Relaxed structures: LiCl

Biaxial strain was applied to LiCl in the (001) plane. Positive strain is tensile. The atoms and the rest of the lattice relaxed, so that the only stress is the imposed one.

LiCl (Fm-3m), -2% biaxial strain in the (001) plane, relaxed in r2SCAN (VASP) (doubtful):
{"group": "I4/mmm", "cell": {"a": 3.521, "c": 5.173}, "sites": [["Cl", "2b", 0, 0, 0.5], ["Li", "2a", 0, 0, 0]]}

LiCl (Fm-3m), -1% biaxial strain in the (001) plane, relaxed in r2SCAN (VASP) (doubtful):
{"group": "I4/mmm", "cell": {"a": 3.557, "c": 5.133}, "sites": [["Cl", "2b", 0, 0, 0.5], ["Li", "2a", 0, 0, 0]]}

LiCl (Fm-3m), +1% biaxial strain in the (001) plane, relaxed in r2SCAN (VASP) (doubtful):
{"group": "I4/mmm", "cell": {"a": 3.629, "c": 5.041}, "sites": [["Cl", "2b", 0, 0, 0.5], ["Li", "2a", 0, 0, 0]]}

LiCl (Fm-3m), +2% biaxial strain in the (001) plane, relaxed in r2SCAN (VASP) (doubtful):
{"group": "I4/mmm", "cell": {"a": 3.665, "c": 5.007}, "sites": [["Cl", "2b", 0, 0, 0.5], ["Li", "2a", 0, 0, 0]]}

LiCl (Fm-3m), +2% biaxial strain in the (001) plane, other dimensions held, relaxed in r2SCAN (VASP) (doubtful):
{"group": "I4/mmm", "cell": {"a": 3.665, "c": 5.081}, "sites": [["Cl", "2b", 0, 0, 0.5], ["Li", "2a", 0, 0, 0]]}
